Relaxed structures: ScGa3C3

In ScGa3C3, every Ga atom was replaced by Al, In or Tl. Each began in the structure of ScGa3C3, and the atoms and the lattice relaxed within its symmetry.

ScGa3C3 (P63/mmc), relaxed in r2SCAN:
{"group": "P6_3/mmc", "cell": {"a": 3.368, "c": 17.201}, "sites": [["C", "2c", "1/3", "2/3", 0.25], ["C", "4f", "1/3", "2/3", 0.5822], ["Ga", "2d", "1/3", "2/3", 0.75], ["Ga", "4f", "1/3", "2/3", 0.1251], ["Sc", "2a", 0, 0, 0]]}

ScGa3C3 (P63/mmc), relaxed in PBEsol:
{"group": "P6_3/mmc", "cell": {"a": 3.361, "c": 17.054}, "sites": [["C", "2c", "1/3", "2/3", 0.25], ["C", "4f", "1/3", "2/3", 0.5815], ["Ga", "2d", "1/3", "2/3", 0.75], ["Ga", "4f", "1/3", "2/3", 0.1245], ["Sc", "2a", 0, 0, 0]]}

ScGa3C3 (P63/mmc), relaxed in r2SCAN+rVV10:
{"group": "P6_3/mmc", "cell": {"a": 3.362, "c": 17.141}, "sites": [["C", "2c", "1/3", "2/3", 0.25], ["C", "4f", "1/3", "2/3", 0.5822], ["Ga", "2d", "1/3", "2/3", 0.75], ["Ga", "4f", "1/3", "2/3", 0.1251], ["Sc", "2a", 0, 0, 0]]}

ScGa3C3 (P63/mmc), relaxed in HSE06:
{"group": "P6_3/mmc", "cell": {"a": 3.367, "c": 17.18}, "sites": [["C", "2c", "1/3", "2/3", 0.25], ["C", "4f", "1/3", "2/3", 0.582], ["Ga", "2d", "1/3", "2/3", 0.75], ["Ga", "4f", "1/3", "2/3", 0.1251], ["Sc", "2a", 0, 0, 0]]}

ScGa3C3 (P63/mmc), relaxed in HSE12s:
{"group": "P6_3/mmc", "cell": {"a": 3.361, "c": 17.157}, "sites": [["C", "2c", "1/3", "2/3", 0.25], ["C", "4f", "1/3", "2/3", 0.5821], ["Ga", "2d", "1/3", "2/3", 0.75], ["Ga", "4f", "1/3", "2/3", 0.1254], ["Sc", "2a", 0, 0, 0]]}

ScAl3C3 (P63/mmc), relaxed in r2SCAN+rVV10:
{"group": "P6_3/mmc", "cell": {"a": 3.342, "c": 16.693}, "sites": [["Al", "2d", "1/3", "2/3", 0.75], ["Al", "4f", "1/3", "2/3", 0.1295], ["C", "2c", "1/3", "2/3", 0.25], ["C", "4f", "1/3", "2/3", 0.5868], ["Sc", "2a", 0, 0, 0]]}

ScAl3C3 (P63/mmc), relaxed in HSE06:
{"group": "P6_3/mmc", "cell": {"a": 3.34, "c": 16.695}, "sites": [["Al", "2d", "1/3", "2/3", 0.75], ["Al", "4f", "1/3", "2/3", 0.1293], ["C", "2c", "1/3", "2/3", 0.25], ["C", "4f", "1/3", "2/3", 0.5865], ["Sc", "2a", 0, 0, 0]]}

ScAl3C3 (P63/mmc), relaxed in HSE12s:
{"group": "P6_3/mmc", "cell": {"a": 3.333, "c": 16.666}, "sites": [["Al", "2d", "1/3", "2/3", 0.75], ["Al", "4f", "1/3", "2/3", 0.1295], ["C", "2c", "1/3", "2/3", 0.25], ["C", "4f", "1/3", "2/3", 0.5867], ["Sc", "2a", 0, 0, 0]]}

ScIn3C3 (P63/mmc), relaxed in r2SCAN:
{"group": "P6_3/mmc", "cell": {"a": 3.658, "c": 18.68}, "sites": [["C", "2c", "1/3", "2/3", 0.25], ["C", "4f", "1/3", "2/3", 0.5709], ["In", "2d", "1/3", "2/3", 0.75], ["In", "4f", "1/3", "2/3", 0.1203], ["Sc", "2a", 0, 0, 0]]}

ScIn3C3 (P63/mmc), relaxed in r2SCAN+rVV10:
{"group": "P6_3/mmc", "cell": {"a": 3.651, "c": 18.583}, "sites": [["C", "2c", "1/3", "2/3", 0.25], ["C", "4f", "1/3", "2/3", 0.5709], ["In", "2d", "1/3", "2/3", 0.75], ["In", "4f", "1/3", "2/3", 0.1204], ["Sc", "2a", 0, 0, 0]]}

ScIn3C3 (P63/mmc), relaxed in HSE06:
{"group": "P6_3/mmc", "cell": {"a": 3.646, "c": 18.626}, "sites": [["C", "2c", "1/3", "2/3", 0.25], ["C", "4f", "1/3", "2/3", 0.5712], ["In", "2d", "1/3", "2/3", 0.75], ["In", "4f", "1/3", "2/3", 0.1204], ["Sc", "2a", 0, 0, 0]]}

ScIn3C3 (P63/mmc), relaxed in HSE12s:
{"group": "P6_3/mmc", "cell": {"a": 3.639, "c": 18.608}, "sites": [["C", "2c", "1/3", "2/3", 0.25], ["C", "4f", "1/3", "2/3", 0.5714], ["In", "2d", "1/3", "2/3", 0.75], ["In", "4f", "1/3", "2/3", 0.1206], ["Sc", "2a", 0, 0, 0]]}

ScTl3C3 (P63/mmc), unstable to distortion according to a learned potential, relaxed in r2SCAN:
{"group": "P6_3/mmc", "cell": {"a": 3.742, "c": 19.689}, "sites": [["C", "2c", "1/3", "2/3", 0.25], ["C", "4f", "1/3", "2/3", 0.5622], ["Sc", "2a", 0, 0, 0], ["Tl", "2d", "1/3", "2/3", 0.75], ["Tl", "4f", "1/3", "2/3", 0.1165]]}

ScTl3C3 (P63/mmc), unstable to distortion according to a learned potential, relaxed in PBEsol:
{"group": "P6_3/mmc", "cell": {"a": 3.719, "c": 19.45}, "sites": [["C", "2c", "1/3", "2/3", 0.25], ["C", "4f", "1/3", "2/3", 0.5616], ["Sc", "2a", 0, 0, 0], ["Tl", "2d", "1/3", "2/3", 0.75], ["Tl", "4f", "1/3", "2/3", 0.1162]]}

ScTl3C3 (P63/mmc), unstable to distortion according to a learned potential, relaxed in r2SCAN+rVV10:
{"group": "P6_3/mmc", "cell": {"a": 3.733, "c": 19.479}, "sites": [["C", "2c", "1/3", "2/3", 0.25], ["C", "4f", "1/3", "2/3", 0.5627], ["Sc", "2a", 0, 0, 0], ["Tl", "2d", "1/3", "2/3", 0.75], ["Tl", "4f", "1/3", "2/3", 0.117]]}

ScTl3C3 (P63/mmc), unstable to distortion according to a learned potential, relaxed in HSE06:
{"group": "P6_3/mmc", "cell": {"a": 3.726, "c": 19.366}, "sites": [["C", "2c", "1/3", "2/3", 0.25], ["C", "4f", "1/3", "2/3", 0.5647], ["Sc", "2a", 0, 0, 0], ["Tl", "2d", "1/3", "2/3", 0.75], ["Tl", "4f", "1/3", "2/3", 0.1171]]}

ScTl3C3 (P63/mmc), unstable to distortion according to a learned potential, relaxed in HSE12s:
{"group": "P6_3/mmc", "cell": {"a": 3.718, "c": 19.347}, "sites": [["C", "2c", "1/3", "2/3", 0.25], ["C", "4f", "1/3", "2/3", 0.565], ["Sc", "2a", 0, 0, 0], ["Tl", "2d", "1/3", "2/3", 0.75], ["Tl", "4f", "1/3", "2/3", 0.1173]]}

ScIn3C3 (P63/mmc), held on the lattice of ScGa3C3, relaxed in r2SCAN:
{"group": "P6_3/mmc", "cell": {"a": 3.368, "c": 17.201}, "sites": [["C", "2c", "1/3", "2/3", 0.25], ["C", "4f", "1/3", "2/3", 0.5702], ["In", "2d", "1/3", "2/3", 0.75], ["In", "4f", "1/3", "2/3", 0.1219], ["Sc", "2a", 0, 0, 0]]}

ScIn3C3 (P63/mmc), held on the lattice of ScGa3C3, relaxed in PBEsol:
{"group": "P6_3/mmc", "cell": {"a": 3.361, "c": 17.054}, "sites": [["C", "2c", "1/3", "2/3", 0.25], ["C", "4f", "1/3", "2/3", 0.5694], ["In", "2d", "1/3", "2/3", 0.75], ["In", "4f", "1/3", "2/3", 0.1214], ["Sc", "2a", 0, 0, 0]]}

ScIn3C3 (P63/mmc), held on the lattice of ScGa3C3, relaxed in r2SCAN+rVV10:
{"group": "P6_3/mmc", "cell": {"a": 3.363, "c": 17.141}, "sites": [["C", "2c", "1/3", "2/3", 0.25], ["C", "4f", "1/3", "2/3", 0.5702], ["In", "2d", "1/3", "2/3", 0.75], ["In", "4f", "1/3", "2/3", 0.1219], ["Sc", "2a", 0, 0, 0]]}

ScIn3C3 (P63/mmc), held on the lattice of ScGa3C3, relaxed in HSE06:
{"group": "P6_3/mmc", "cell": {"a": 3.367, "c": 17.18}, "sites": [["C", "2c", "1/3", "2/3", 0.25], ["C", "4f", "1/3", "2/3", 0.5704], ["In", "2d", "1/3", "2/3", 0.75], ["In", "4f", "1/3", "2/3", 0.1219], ["Sc", "2a", 0, 0, 0]]}

ScIn3C3 (P63/mmc), held on the lattice of ScGa3C3, relaxed in HSE12s:
{"group": "P6_3/mmc", "cell": {"a": 3.361, "c": 17.156}, "sites": [["C", "2c", "1/3", "2/3", 0.25], ["C", "4f", "1/3", "2/3", 0.5706], ["In", "2d", "1/3", "2/3", 0.75], ["In", "4f", "1/3", "2/3", 0.1221], ["Sc", "2a", 0, 0, 0]]}
